Relaxed structures: KSbS2

Films of KSbS2 with (001) faces were cut to different thicknesses. Each has the bulk's composition, and bare surfaces. Indices refer to the conventional cell of the ordered crystal (C2/c). The in-plane lattice was held at the bulk's, and all atoms relaxed.

KSbS2 (C2/c), relaxed in LDA (CP2K):
{"group": "C2/c", "cell": {"a": 8.62, "b": 8.623, "c": 6.847, "beta": 122.33}, "sites": [["K", "4e", 0, 0.1383, 0.75], ["S", "8f", 0.2091, 0.419, 0.7238], ["Sb", "4e", 0, 0.401, 0.25]]}

The (001) surface of KSbS2 (C2/c), 5.8 Å film, relaxed in r2SCAN (VASP):
8
Lattice="6.3834 -0.0209 0 -0.2196 6.3796 0 0 0 16.2631" pbc="T T F"
K 1.016 2.672 6.575
S 4.224 3.196 6.555
Sb 4.412 5.516 6.82
S 0.553 5.845 6.935
S 4.309 5.778 9.328
Sb 0.45 6.107 9.443
S 0.858 2.047 9.708
K 4.067 2.571 9.688

The (001) surface of KSbS2 (C2/c), 5.8 Å film, relaxed in PBEsol (VASP):
8
Lattice="6.27 0.0006 0 -0.1945 6.267 0 0 0 16.2631" pbc="T T F"
S 4.156 3.113 6.548
K 1.007 2.625 6.596
Sb 4.329 5.439 6.83
S 0.596 5.749 6.929
S 4.219 5.686 9.334
Sb 0.486 5.996 9.434
S 0.853 2.054 9.716
K 4.002 2.543 9.667

The (001) surface of KSbS2 (C2/c), 5.8 Å film, relaxed in LDA (CP2K):
8
Lattice="6.096 0.0934 0 -0.0964 6.096 0 0 0 16.2631" pbc="T T F"
K 1.044 2.522 6.59
S 4.096 3.015 6.588
Sb 4.245 5.342 6.83
S 0.715 5.571 6.94
S 4.136 5.628 9.324
Sb 0.605 5.857 9.433
S 0.851 2.088 9.675
K 3.903 2.581 9.674

The (001) surface of KSbS2 (C2/c), 8.8 Å film, relaxed in r2SCAN (VASP):
12
Lattice="6.3834 -0.0209 0 -0.2196 6.3796 0 0 0 19.1809" pbc="T T F"
K 0.886 2.799 6.366
S 4.094 3.263 6.543
S 0.308 5.968 6.884
Sb 4.268 5.563 7.005
S 0.924 1.934 9.595
K 4.101 2.381 9.59
S 4.448 5.57 9.585
Sb 0.521 5.851 9.59
Sb 0.926 2.114 12.175
S 0.397 6.06 12.296
S 3.219 2.36 12.637
K 3.582 5.581 12.815

The (001) surface of KSbS2 (C2/c), 8.8 Å film, relaxed in PBEsol (VASP):
12
Lattice="6.27 0.0006 0 -0.1945 6.267 0 0 0 19.1809" pbc="T T F"
K 0.893 2.754 6.367
S 4.044 3.182 6.538
S 0.369 5.874 6.898
Sb 4.206 5.492 6.993
S 0.896 1.95 9.61
K 4.014 2.374 9.59
S 4.341 5.503 9.571
Sb 0.535 5.746 9.59
Sb 0.904 2.085 12.188
S 0.402 5.908 12.283
S 3.207 2.319 12.643
K 3.537 5.481 12.814

The (001) surface of KSbS2 (C2/c), 8.8 Å film, relaxed in LDA (CP2K):
12
Lattice="6.096 0.0934 0 -0.0964 6.096 0 0 0 19.1809" pbc="T T F"
K 0.884 2.625 6.389
S 3.935 3.081 6.585
S 0.43 5.67 6.906
Sb 4.086 5.391 7.02
S 0.89 1.95 9.58
K 3.917 2.389 9.59
S 4.263 5.429 9.601
Sb 0.637 5.569 9.59
Sb 0.923 2.127 12.161
S 0.53 5.772 12.275
S 3.227 2.351 12.596
K 3.587 5.414 12.792

The (001) surface of KSbS2 (C2/c), 11.7 Å film, relaxed in r2SCAN (VASP):
16
Lattice="6.3834 -0.0209 0 -0.2196 6.3796 0 0 0 22.0986" pbc="T T F"
K 1.106 2.617 6.469
S 4.314 3.131 6.501
Sb 4.501 5.44 6.89
S 0.572 5.79 6.938
K 4.254 2.356 9.546
S 4.514 5.556 9.46
Sb 0.61 5.858 9.583
S 1.066 1.877 9.673
S 0.174 6.008 12.426
Sb 0.629 2.027 12.516
S 3.109 2.309 12.639
K 3.369 5.508 12.552
S 0.668 2.095 15.16
Sb 3.122 2.424 15.209
S 3.31 4.734 15.598
K 0.134 5.268 15.63

The (001) surface of KSbS2 (C2/c), 11.7 Å film, relaxed in PBEsol (VASP):
16
Lattice="6.27 0.0006 0 -0.1945 6.267 0 0 0 22.0986" pbc="T T F"
K 1.09 2.609 6.484
S 4.24 3.082 6.495
Sb 4.414 5.398 6.905
S 0.599 5.732 6.953
K 4.177 2.352 9.521
S 4.412 5.491 9.474
Sb 0.627 5.755 9.601
S 1.052 1.9 9.711
S 0.192 5.851 12.388
Sb 0.617 1.996 12.497
S 3.102 2.261 12.625
K 3.337 5.4 12.578
S 0.645 2.019 15.145
Sb 3.1 2.354 15.194
S 3.275 4.67 15.604
K 0.154 5.142 15.614

The (001) surface of KSbS2 (C2/c), 11.7 Å film, relaxed in LDA (CP2K):
16
Lattice="6.096 0.0934 0 -0.0964 6.096 0 0 0 22.0986" pbc="T T F"
K 1.118 2.415 6.523
S 4.169 2.911 6.564
Sb 4.333 5.23 6.934
S 0.707 5.461 6.993
S 4.336 5.37 9.504
K 4.082 2.325 9.562
Sb 0.734 5.533 9.629
S 1.049 1.855 9.69
S 0.275 5.707 12.409
Sb 0.591 2.029 12.469
K 3.339 5.33 12.537
S 3.084 2.285 12.595
S 0.617 2.1 15.105
Sb 3.087 2.425 15.164
S 3.251 4.744 15.535
K 0.207 5.146 15.575

The (001) surface of KSbS2 (C2/c), 14.6 Å film, relaxed in r2SCAN (VASP):
20
Lattice="6.3834 -0.0209 0 -0.2196 6.3796 0 0 0 25.0163" pbc="T T F"
K 0.981 2.778 6.461
S 4.194 3.255 6.499
Sb 4.369 5.566 6.893
S 0.426 5.957 6.884
S 4.442 5.635 9.466
K 4.113 2.438 9.555
Sb 0.531 5.947 9.552
S 0.922 1.981 9.719
S 0.244 5.996 12.361
Sb 0.72 2.034 12.508
K 3.428 5.575 12.508
S 3.128 2.365 12.655
S 0.779 1.833 15.297
Sb 3.186 2.08 15.464
K 0.202 5.009 15.461
S 3.4 4.56 15.55
S 3.172 2.185 18.133
Sb 3.467 4.635 18.123
S 5.771 4.882 18.517
K -0.016 1.749 18.555

The (001) surface of KSbS2 (C2/c), 14.6 Å film, relaxed in PBEsol (VASP):
20
Lattice="6.27 0.0006 0 -0.1945 6.267 0 0 0 25.0163" pbc="T T F"
K 0.99 2.731 6.484
S 4.143 3.177 6.508
Sb 4.31 5.496 6.902
S 0.487 5.859 6.912
S 4.345 5.57 9.473
K 4.054 2.433 9.556
Sb 0.556 5.84 9.577
S 0.925 1.995 9.751
S 0.246 5.861 12.348
Sb 0.692 2.022 12.508
K 3.38 5.494 12.508
S 3.11 2.349 12.669
S 0.726 1.789 15.265
Sb 3.141 2.04 15.439
S 3.334 4.527 15.544
K 0.191 4.915 15.46
S 3.12 2.107 18.104
Sb 3.407 4.564 18.115
K -0.008 1.702 18.532
S 5.72 4.804 18.508

The (001) surface of KSbS2 (C2/c), 14.6 Å film, relaxed in LDA (CP2K):
20
Lattice="6.096 0.0934 0 -0.0964 6.096 0 0 0 25.0163" pbc="T T F"
K 0.955 2.553 6.532
S 4.009 3.023 6.58
Sb 4.168 5.344 6.944
S 0.531 5.603 6.954
S 4.218 5.454 9.517
K 3.903 2.409 9.592
Sb 0.612 5.621 9.611
S 0.866 1.957 9.751
S 0.316 5.689 12.377
Sb 0.651 2.027 12.508
K 3.373 5.391 12.508
S 3.077 2.342 12.639
S 0.728 1.815 15.266
Sb 3.154 2.049 15.405
K 0.274 4.862 15.424
S 3.337 4.545 15.499
S 3.169 2.13 18.062
Sb 3.446 4.599 18.072
S 5.76 4.83 18.436
K 0.135 1.708 18.484
